Relaxed structures: MoCSi

Biaxial strain was applied to MoCSi in the (001) plane. Positive strain is tensile. Indices refer to the conventional cell of the ordered crystal (I4mm). The atoms and the rest of the lattice relaxed, so that the only stress is the imposed one.

MoCSi (I4mm), relaxed in PBE (VASP):
{"group": "I4mm", "cell": {"a": 2.924, "c": 8.441}, "sites": [["C", "2a", 0, 0, 0.6195], ["Mo", "2a", 0, 0, 0.0404], ["Si", "2a", 0, 0, 0.3401]]}

MoCSi (I4mm), -1.6% biaxial strain in the (001) plane, relaxed in PBEsol (our DFT code):
{"group": "I4mm", "cell": {"a": 2.83, "c": 8.347}, "sites": [["C", "2a", 0, 0, 0.6354], ["Mo", "2a", 0, 0, 0.036], ["Si", "2a", 0, 0, 0.3286]]}

MoCSi (I4mm), -1.6% biaxial strain in the (001) plane, relaxed in PBE (VASP):
{"group": "I4mm", "cell": {"a": 2.877, "c": 8.43}, "sites": [["C", "2a", 0, 0, 0.6294], ["Mo", "2a", 0, 0, 0.0377], ["Si", "2a", 0, 0, 0.3329]]}

MoCSi (I4mm), -0.8% biaxial strain in the (001) plane, relaxed in PBEsol (our DFT code):
{"group": "I4mm", "cell": {"a": 2.853, "c": 8.304}, "sites": [["C", "2a", 0, 0, 0.6331], ["Mo", "2a", 0, 0, 0.0361], ["Si", "2a", 0, 0, 0.3308]]}

MoCSi (I4mm), -0.8% biaxial strain in the (001) plane, relaxed in PBE (VASP):
{"group": "I4mm", "cell": {"a": 2.9, "c": 8.411}, "sites": [["C", "2a", 0, 0, 0.6254], ["Mo", "2a", 0, 0, 0.0386], ["Si", "2a", 0, 0, 0.3361]]}

MoCSi (I4mm), +0.8% biaxial strain in the (001) plane, relaxed in PBEsol (our DFT code):
{"group": "I4mm", "cell": {"a": 2.899, "c": 8.24}, "sites": [["C", "2a", 0, 0, 0.6276], ["Mo", "2a", 0, 0, 0.0368], ["Si", "2a", 0, 0, 0.3355]]}

MoCSi (I4mm), +0.8% biaxial strain in the (001) plane, relaxed in PBE (VASP):
{"group": "I4mm", "cell": {"a": 2.947, "c": 8.481}, "sites": [["C", "2a", 0, 0, 0.6138], ["Mo", "2a", 0, 0, 0.0424], ["Si", "2a", 0, 0, 0.3438]]}

MoCSi (I4mm), +1.6% biaxial strain in the (001) plane, relaxed in PBEsol (our DFT code):
{"group": "I4mm", "cell": {"a": 2.922, "c": 8.225}, "sites": [["C", "2a", 0, 0, 0.6244], ["Mo", "2a", 0, 0, 0.0376], ["Si", "2a", 0, 0, 0.338]]}

MoCSi (I4mm), +1.6% biaxial strain in the (001) plane, relaxed in PBE (VASP):
{"group": "I4mm", "cell": {"a": 2.971, "c": 8.506}, "sites": [["C", "2a", 0, 0, 0.6091], ["Mo", "2a", 0, 0, 0.044], ["Si", "2a", 0, 0, 0.3469]]}

MoCSi (I4mm), +1.6% biaxial strain in the (001) plane, relaxed in r2SCAN (our DFT code):
{"group": "I4mm", "cell": {"a": 3.002, "c": 8.604}, "sites": [["C", "2a", 0, 0, 0.5905], ["Mo", "2a", 0, 0, 0.0524], ["Si", "2a", 0, 0, 0.3571]]}

MoCSi (I4mm), +1.6% biaxial strain in the (001) plane, other dimensions held, relaxed in PBEsol (our DFT code):
{"group": "I4mm", "cell": {"a": 2.922, "c": 8.266}, "sites": [["C", "2a", 0, 0, 0.6232], ["Mo", "2a", 0, 0, 0.0383], ["Si", "2a", 0, 0, 0.3385]]}

MoCSi (I4mm), +1.6% biaxial strain in the (001) plane, other dimensions held, relaxed in PBE (VASP):
{"group": "I4mm", "cell": {"a": 2.971, "c": 8.44}, "sites": [["C", "2a", 0, 0, 0.6112], ["Mo", "2a", 0, 0, 0.043], ["Si", "2a", 0, 0, 0.3458]]}
